Relaxed structures: Sr3Pd2Al9

The amount of Sn in Sr3Pd2Al9 was varied, by putting it in place of one Al atom (4-fold site) in cells of 42, 28 and 14 atoms. In each cell the atoms and the lattice relaxed.

Sr3Pd2Al9 (Immm), relaxed in PBEsol:
{"group": "Immm", "cell": {"a": 4.42, "b": 10.178, "c": 12.757}, "sites": [["Al", "2d", 0, 0.5, 0], ["Al", "8l", 0, 0.2825, 0.1206], ["Al", "8l", 0, 0.3563, 0.3344], ["Pd", "4h", 0, 0.2125, 0.5], ["Sr", "2a", 0, 0, 0], ["Sr", "4i", 0, 0, 0.3068]]}

Sr3Pd2Al9 (Immm), relaxed in r2SCAN+D3(BJ)-ATM+SOC:
{"group": "Immm", "cell": {"a": 4.438, "b": 10.221, "c": 12.802}, "sites": [["Al", "2d", 0, 0.5, 0], ["Al", "8l", 0, 0.2828, 0.119], ["Al", "8l", 0, 0.3524, 0.3321], ["Pd", "4h", 0, 0.2145, 0.5], ["Sr", "2a", 0, 0, 0], ["Sr", "4i", 0, 0, 0.3069]]}

Sr3Pd2Al9 (Immm), relaxed in HSE06:
{"group": "Immm", "cell": {"a": 4.453, "b": 10.3, "c": 12.856}, "sites": [["Al", "2d", 0, 0.5, 0], ["Al", "8l", 0, 0.2831, 0.1187], ["Al", "8l", 0, 0.3528, 0.3312], ["Pd", "4h", 0, 0.2183, 0.5], ["Sr", "2a", 0, 0, 0], ["Sr", "4i", 0, 0, 0.3082]]}

Sr3Pd2Al9 (Immm), relaxed in HISS:
{"group": "Immm", "cell": {"a": 4.447, "b": 10.267, "c": 12.846}, "sites": [["Al", "2d", 0, 0.5, 0], ["Al", "8l", 0, 0.2832, 0.1186], ["Al", "8l", 0, 0.352, 0.3308], ["Pd", "4h", 0, 0.2174, 0.5], ["Sr", "2a", 0, 0, 0], ["Sr", "4i", 0, 0, 0.3077]]}

Sn substituting for Al (4-fold site) in Sr3Pd2Al9 (Immm), 3.7% Sn, relaxed in r2SCAN (doubtful: the cells may differ in a second way, such as a distortion that only some of them made, so their differences needn't come from the stated change):
{"group": "Immm", "cell": {"a": 10.543, "b": 12.849, "c": 13.326}, "sites": [["Al", "4j", 0, 0.5, 0.1201], ["Al", "8n", 0.1493, 0.1702, 0.5], ["Al", "8n", 0.2262, 0.3809, 0.5], ["Al", "16o", 0.1564, 0.1764, 0.1725], ["Al", "16o", 0.2131, 0.3877, 0.1651], ["Pd", "4f", 0.214, 0.5, 0], ["Pd", "8m", 0.2378, 0.5, 0.3341], ["Sn", "2b", 0, 0.5, 0.5], ["Sr", "2a", 0, 0, 0], ["Sr", "4g", 0, 0.2928, 0], ["Sr", "4i", 0, 0, 0.3313], ["Sr", "8l", 0, 0.319, 0.3304]]}

Sn substituting for Al (4-fold site) in Sr3Pd2Al9 (Immm), 3.7% Sn, relaxed in PBEsol (doubtful: the cells may differ in a second way, such as a distortion that only some of them made, so their differences needn't come from the stated change):
{"group": "Immm", "cell": {"a": 10.327, "b": 12.778, "c": 13.268}, "sites": [["Al", "4j", 0, 0.5, 0.126], ["Al", "8n", 0.1434, 0.1677, 0.5], ["Al", "8n", 0.2277, 0.3778, 0.5], ["Al", "16o", 0.1457, 0.1723, 0.1717], ["Al", "16o", 0.2152, 0.3844, 0.1657], ["Pd", "4f", 0.2132, 0.5, 0], ["Pd", "8m", 0.2344, 0.5, 0.3345], ["Sn", "2b", 0, 0.5, 0.5], ["Sr", "2a", 0, 0, 0], ["Sr", "4g", 0, 0.2962, 0], ["Sr", "4i", 0, 0, 0.333], ["Sr", "8l", 0, 0.3181, 0.3314]]}

Sn substituting for Al (4-fold site) in Sr3Pd2Al9 (Immm), 3.7% Sn, relaxed in r2SCAN+D3(BJ)-ATM+SOC (doubtful: the cells may differ in a second way, such as a distortion that only some of them made, so their differences needn't come from the stated change):
{"group": "Immm", "cell": {"a": 10.403, "b": 12.81, "c": 13.304}, "sites": [["Al", "4j", 0, 0.5, 0.1238], ["Al", "8n", 0.1464, 0.1689, 0.5], ["Al", "8n", 0.2269, 0.3789, 0.5], ["Al", "16o", 0.1516, 0.1746, 0.1721], ["Al", "16o", 0.2144, 0.386, 0.1653], ["Pd", "4f", 0.2136, 0.5, 0], ["Pd", "8m", 0.236, 0.5, 0.3343], ["Sn", "2b", 0, 0.5, 0.5], ["Sr", "2a", 0, 0, 0], ["Sr", "4g", 0, 0.2945, 0], ["Sr", "4i", 0, 0, 0.3318], ["Sr", "8l", 0, 0.3181, 0.3309]]}

Sn substituting for Al (4-fold site) in Sr3Pd2Al9 (Immm), 3.7% Sn, relaxed in HSE06 (doubtful: the cells may differ in a second way, such as a distortion that only some of them made, so their differences needn't come from the stated change):
{"group": "Immm", "cell": {"a": 10.447, "b": 12.868, "c": 13.356}, "sites": [["Al", "4j", 0, 0.5, 0.3777], ["Al", "8n", 0.1454, 0.1688, 0], ["Al", "8n", 0.2264, 0.3785, 0], ["Al", "16o", 0.1511, 0.1742, 0.3279], ["Al", "16o", 0.2143, 0.3855, 0.3351], ["Pd", "4e", 0.2141, 0.5, 0.5], ["Pd", "8m", 0.2361, 0.5, 0.1656], ["Sn", "2d", 0, 0.5, 0], ["Sr", "2c", 0, 0, 0.5], ["Sr", "4h", 0, 0.2944, 0.5], ["Sr", "4i", 0, 0, 0.1678], ["Sr", "8l", 0, 0.3183, 0.1695]]}

Sn substituting for Al (4-fold site) in Sr3Pd2Al9 (Immm), 3.7% Sn, relaxed in HISS (doubtful: the cells may differ in a second way, such as a distortion that only some of them made, so their differences needn't come from the stated change):
{"group": "Immm", "cell": {"a": 10.426, "b": 12.855, "c": 13.334}, "sites": [["Al", "4j", 0, 0.5, 0.1211], ["Al", "8n", 0.1455, 0.1695, 0.5], ["Al", "8n", 0.2257, 0.3789, 0.5], ["Al", "16o", 0.1531, 0.1752, 0.1723], ["Al", "16o", 0.2141, 0.3859, 0.1646], ["Pd", "4f", 0.215, 0.5, 0], ["Pd", "8m", 0.2362, 0.5, 0.3345], ["Sn", "2b", 0, 0.5, 0.5], ["Sr", "2a", 0, 0, 0], ["Sr", "4g", 0, 0.2938, 0], ["Sr", "4i", 0, 0, 0.3317], ["Sr", "8l", 0, 0.3185, 0.3302]]}

Sn substituting for Al (4-fold site) in Sr3Pd2Al9 (Immm), 5.56% Sn, relaxed in r2SCAN:
{"group": "C2/m", "cell": {"a": 13.626, "b": 10.471, "c": 8.907, "beta": 109.06}, "sites": [["Al", "2b", 0, 0.5, 0], ["Al", "8j", 0.1147, 0.2829, 0.0574], ["Al", "8j", 0.1195, 0.2741, 0.5599], ["Al", "8j", 0.172, 0.1473, 0.3338], ["Al", "8j", 0.1727, 0.1482, 0.8386], ["Pd", "8j", 0.0001, 0.2684, 0.2499], ["Sn", "2d", 0, 0.5, 0.5], ["Sr", "2a", 0, 0, 0], ["Sr", "2c", 0, 0, 0.5], ["Sr", "4i", 0.187, 0.5, 0.8439], ["Sr", "4i", 0.1881, 0.5, 0.3434]]}

Sn substituting for Al (4-fold site) in Sr3Pd2Al9 (Immm), 5.56% Sn, relaxed in PBEsol:
{"group": "C2/m", "cell": {"a": 13.537, "b": 10.333, "c": 8.84, "beta": 109.04}, "sites": [["Al", "2b", 0, 0.5, 0], ["Al", "8j", 0.1169, 0.2823, 0.0584], ["Al", "8j", 0.1219, 0.2739, 0.561], ["Al", "8j", 0.1696, 0.1417, 0.3325], ["Al", "8j", 0.1704, 0.1426, 0.8375], ["Pd", "8j", 0.0001, 0.2711, 0.25], ["Sn", "2d", 0, 0.5, 0.5], ["Sr", "2a", 0, 0, 0], ["Sr", "2c", 0, 0, 0.5], ["Sr", "4i", 0.1869, 0.5, 0.8439], ["Sr", "4i", 0.188, 0.5, 0.3434]]}

Sn substituting for Al (4-fold site) in Sr3Pd2Al9 (Immm), 5.56% Sn, relaxed in r2SCAN+D3(BJ)-ATM+SOC:
{"group": "C2/m", "cell": {"a": 13.58, "b": 10.364, "c": 8.884, "beta": 109.07}, "sites": [["Al", "2b", 0, 0.5, 0], ["Al", "8j", 0.116, 0.2827, 0.058], ["Al", "8j", 0.1211, 0.2741, 0.5607], ["Al", "8j", 0.1708, 0.1452, 0.3332], ["Al", "8j", 0.1717, 0.1461, 0.8381], ["Pd", "8j", 0.0001, 0.2705, 0.2498], ["Sn", "2d", 0, 0.5, 0.5], ["Sr", "2a", 0, 0, 0], ["Sr", "2c", 0, 0, 0.5], ["Sr", "4i", 0.1877, 0.5, 0.8442], ["Sr", "4i", 0.1886, 0.5, 0.3437]]}

Sn substituting for Al (4-fold site) in Sr3Pd2Al9 (Immm), 5.56% Sn, relaxed in HSE06:
{"group": "C2/m", "cell": {"a": 13.637, "b": 10.424, "c": 8.913, "beta": 109.05}, "sites": [["Al", "2b", 0, 0.5, 0], ["Al", "8j", 0.1162, 0.283, 0.0581], ["Al", "8j", 0.1216, 0.2746, 0.5609], ["Al", "8j", 0.1707, 0.1447, 0.3331], ["Al", "8j", 0.1716, 0.1459, 0.8381], ["Pd", "8j", 0.0001, 0.2697, 0.2504], ["Sn", "2d", 0, 0.5, 0.5], ["Sr", "2a", 0, 0, 0], ["Sr", "2c", 0, 0, 0.5], ["Sr", "4i", 0.1876, 0.5, 0.8443], ["Sr", "4i", 0.1885, 0.5, 0.3435]]}

Sn substituting for Al (4-fold site) in Sr3Pd2Al9 (Immm), 5.56% Sn, relaxed in HISS:
{"group": "C2/m", "cell": {"a": 13.628, "b": 10.37, "c": 8.91, "beta": 109.06}, "sites": [["Al", "2b", 0, 0.5, 0], ["Al", "8j", 0.1164, 0.2831, 0.0582], ["Al", "8j", 0.1218, 0.2751, 0.561], ["Al", "8j", 0.1709, 0.1454, 0.3332], ["Al", "8j", 0.1719, 0.1467, 0.8382], ["Pd", "8j", 0.0002, 0.2709, 0.2505], ["Sn", "2d", 0, 0.5, 0.5], ["Sr", "2a", 0, 0, 0], ["Sr", "2c", 0, 0, 0.5], ["Sr", "4i", 0.1883, 0.5, 0.8445], ["Sr", "4i", 0.189, 0.5, 0.3438]]}

Sn substituting for Al (4-fold site) in Sr3Pd2Al9 (Immm), 11.1% Sn, relaxed in r2SCAN:
{"group": "Immm", "cell": {"a": 4.461, "b": 10.572, "c": 12.882}, "sites": [["Al", "8l", 0, 0.2747, 0.1191], ["Al", "8l", 0, 0.3551, 0.3275], ["Pd", "4h", 0, 0.2371, 0.5], ["Sn", "2d", 0, 0.5, 0], ["Sr", "2a", 0, 0, 0], ["Sr", "4i", 0, 0, 0.3135]]}

Sn substituting for Al (4-fold site) in Sr3Pd2Al9 (Immm), 11.1% Sn, relaxed in PBEsol:
{"group": "Immm", "cell": {"a": 4.423, "b": 10.447, "c": 12.788}, "sites": [["Al", "8l", 0, 0.2745, 0.121], ["Al", "8l", 0, 0.36, 0.3296], ["Pd", "4h", 0, 0.2341, 0.5], ["Sn", "2d", 0, 0.5, 0], ["Sr", "2a", 0, 0, 0], ["Sr", "4i", 0, 0, 0.3134]]}

Sn substituting for Al (4-fold site) in Sr3Pd2Al9 (Immm), 11.1% Sn, relaxed in r2SCAN+D3(BJ)-ATM+SOC:
{"group": "Immm", "cell": {"a": 4.445, "b": 10.484, "c": 12.834}, "sites": [["Al", "8l", 0, 0.2746, 0.1201], ["Al", "8l", 0, 0.3568, 0.3281], ["Pd", "4h", 0, 0.2361, 0.5], ["Sn", "2d", 0, 0.5, 0], ["Sr", "2a", 0, 0, 0], ["Sr", "4i", 0, 0, 0.3133]]}

Sn substituting for Al (4-fold site) in Sr3Pd2Al9 (Immm), 11.1% Sn, relaxed in HSE06:
{"group": "Immm", "cell": {"a": 4.462, "b": 10.525, "c": 12.894}, "sites": [["Al", "8l", 0, 0.2751, 0.1208], ["Al", "8l", 0, 0.3573, 0.3286], ["Pd", "4h", 0, 0.2354, 0.5], ["Sn", "2d", 0, 0.5, 0], ["Sr", "2a", 0, 0, 0], ["Sr", "4i", 0, 0, 0.3129]]}

Sn substituting for Al (4-fold site) in Sr3Pd2Al9 (Immm), 11.1% Sn, relaxed in HISS:
{"group": "Immm", "cell": {"a": 4.461, "b": 10.484, "c": 12.88}, "sites": [["Al", "8l", 0, 0.2755, 0.1205], ["Al", "8l", 0, 0.356, 0.3278], ["Pd", "4h", 0, 0.2351, 0.5], ["Sn", "2d", 0, 0.5, 0], ["Sr", "2a", 0, 0, 0], ["Sr", "4i", 0, 0, 0.3128]]}
